Relaxed structures: NbRhSb

In NbRhSb, every Nb atom was replaced by V or Zr. Each began in the structure of NbRhSb, and the atoms and the lattice relaxed within its symmetry.

NbRhSb (F-43m), relaxed in r2SCAN (VASP):
{"group": "F-43m", "cell": {"a": 6.183}, "sites": [["Nb", "4a", 0, 0, 0], ["Rh", "4c", 0.25, 0.25, 0.25], ["Sb", "4b", 0, 0, 0.5]]}

NbRhSb (F-43m), relaxed in PBEsol (Quantum ESPRESSO):
{"group": "F-43m", "cell": {"a": 6.14}, "sites": [["Nb", "4a", 0, 0, 0], ["Rh", "4c", 0.25, 0.25, 0.25], ["Sb", "4b", 0, 0, 0.5]]}

NbRhSb (F-43m), relaxed in optPBE-vdW (VASP):
{"group": "F-43m", "cell": {"a": 6.235}, "sites": [["Nb", "4a", 0, 0, 0], ["Rh", "4c", 0.25, 0.25, 0.25], ["Sb", "4b", 0, 0, 0.5]]}

NbRhSb (F-43m), relaxed in LDA (ABINIT):
{"group": "F-43m", "cell": {"a": 6.107}, "sites": [["Nb", "4a", 0, 0, 0], ["Rh", "4c", 0.25, 0.25, 0.25], ["Sb", "4b", 0, 0, 0.5]]}

VRhSb (F-43m), spin-polarized, relaxed in optPBE-vdW (VASP):
{"group": "F-43m", "cell": {"a": 6.096}, "sites": [["Rh", "4c", 0.25, 0.25, 0.25], ["Sb", "4b", 0, 0, 0.5], ["V", "4a", 0, 0, 0]]}

VRhSb (F-43m), spin-polarized, relaxed in LDA (ABINIT):
{"group": "F-43m", "cell": {"a": 5.958}, "sites": [["Rh", "4c", 0.25, 0.25, 0.25], ["Sb", "4b", 0, 0, 0.5], ["V", "4a", 0, 0, 0]]}

ZrRhSb (F-43m), relaxed in optPBE-vdW (VASP):
{"group": "F-43m", "cell": {"a": 6.347}, "sites": [["Rh", "4c", 0.25, 0.25, 0.25], ["Sb", "4b", 0, 0, 0.5], ["Zr", "4a", 0, 0, 0]]}

ZrRhSb (F-43m), relaxed in LDA (ABINIT):
{"group": "F-43m", "cell": {"a": 6.211}, "sites": [["Rh", "4c", 0.25, 0.25, 0.25], ["Sb", "4b", 0, 0, 0.5], ["Zr", "4a", 0, 0, 0]]}

ZrRhSb (F-43m), held on the lattice of NbRhSb, relaxed in r2SCAN (VASP):
{"group": "F-43m", "cell": {"a": 6.183}, "sites": [["Rh", "4c", 0.25, 0.25, 0.25], ["Sb", "4b", 0, 0, 0.5], ["Zr", "4a", 0, 0, 0]]}

ZrRhSb (F-43m), held on the lattice of NbRhSb, relaxed in PBEsol (Quantum ESPRESSO):
{"group": "F-43m", "cell": {"a": 6.141}, "sites": [["Rh", "4c", 0.25, 0.25, 0.25], ["Sb", "4b", 0, 0, 0.5], ["Zr", "4a", 0, 0, 0]]}

ZrRhSb (F-43m), held on the lattice of NbRhSb, relaxed in optPBE-vdW (VASP):
{"group": "F-43m", "cell": {"a": 6.235}, "sites": [["Rh", "4c", 0.25, 0.25, 0.25], ["Sb", "4b", 0, 0, 0.5], ["Zr", "4a", 0, 0, 0]]}

ZrRhSb (F-43m), held on the lattice of NbRhSb, relaxed in LDA (ABINIT):
{"group": "F-43m", "cell": {"a": 6.107}, "sites": [["Rh", "4c", 0.25, 0.25, 0.25], ["Sb", "4b", 0, 0, 0.5], ["Zr", "4a", 0, 0, 0]]}
